Relaxed structures: Ag4Bi

Hydrostatic pressure was applied to Ag4Bi. The atoms and the lattice relaxed at each pressure.

Ag4Bi (Ccce), unstable to distortion according to a learned potential, relaxed in r2SCAN (VASP):
{"group": "Ccce", "origin": 2, "cell": {"a": 5.666, "b": 15.258, "c": 4.959}, "sites": [["Ag", "16i", 0.1294, 0.0807, 0.0029], ["Bi", "4b", 0, 0.25, 0.75]]}

Ag4Bi (Ccce), unstable to distortion according to a learned potential, relaxed in PW91 (SIESTA):
{"group": "Ccce", "origin": 2, "cell": {"a": 5.737, "b": 15.467, "c": 4.989}, "sites": [["Ag", "16i", 0.1293, 0.0804, 0.004], ["Bi", "4b", 0, 0.25, 0.75]]}

Ag4Bi (Ccce), at 0.5 GPa, relaxed in r2SCAN (VASP):
{"group": "Ccce", "origin": 2, "cell": {"a": 5.656, "b": 15.214, "c": 4.95}, "sites": [["Ag", "16i", 0.1295, 0.0808, 0.0032], ["Bi", "4b", 0, 0.25, 0.75]]}

Ag4Bi (Ccce), at 0.5 GPa, relaxed in PBE (VASP):
{"group": "Ccce", "origin": 2, "cell": {"a": 5.697, "b": 15.342, "c": 5.002}, "sites": [["Ag", "16i", 0.1299, 0.0813, 0.0042], ["Bi", "4b", 0, 0.25, 0.75]]}

Ag4Bi (Ccce), at 0.5 GPa, relaxed in PW91 (SIESTA):
{"group": "Ccce", "origin": 2, "cell": {"a": 5.727, "b": 15.419, "c": 4.978}, "sites": [["Ag", "16i", 0.1294, 0.0806, 0.0043], ["Bi", "4b", 0, 0.25, 0.75]]}

Ag4Bi (Ccce), at 1 GPa, relaxed in r2SCAN (VASP):
{"group": "Ccce", "origin": 2, "cell": {"a": 5.646, "b": 15.172, "c": 4.941}, "sites": [["Ag", "16i", 0.1296, 0.081, 0.0036], ["Bi", "4b", 0, 0.25, 0.75]]}

Ag4Bi (Ccce), at 1 GPa, relaxed in PBE (VASP):
{"group": "Ccce", "origin": 2, "cell": {"a": 5.686, "b": 15.293, "c": 4.992}, "sites": [["Ag", "16i", 0.13, 0.0814, 0.0046], ["Bi", "4b", 0, 0.25, 0.75]]}

Ag4Bi (Ccce), at 1 GPa, relaxed in PW91 (SIESTA):
{"group": "Ccce", "origin": 2, "cell": {"a": 5.716, "b": 15.372, "c": 4.968}, "sites": [["Ag", "16i", 0.1296, 0.0807, 0.0046], ["Bi", "4b", 0, 0.25, 0.75]]}

Ag4Bi (Ccce), at 1.5 GPa, relaxed in r2SCAN (VASP):
{"group": "Ccce", "origin": 2, "cell": {"a": 5.637, "b": 15.132, "c": 4.932}, "sites": [["Ag", "16i", 0.1297, 0.0811, 0.0039], ["Bi", "4b", 0, 0.25, 0.75]]}

Ag4Bi (Ccce), at 1.5 GPa, relaxed in PBE (VASP):
{"group": "Ccce", "origin": 2, "cell": {"a": 5.676, "b": 15.247, "c": 4.983}, "sites": [["Ag", "16i", 0.1301, 0.0815, 0.0049], ["Bi", "4b", 0, 0.25, 0.75]]}

Ag4Bi (Ccce), at 1.5 GPa, relaxed in PW91 (SIESTA):
{"group": "Ccce", "origin": 2, "cell": {"a": 5.705, "b": 15.329, "c": 4.959}, "sites": [["Ag", "16i", 0.1297, 0.0808, 0.0049], ["Bi", "4b", 0, 0.25, 0.75]]}
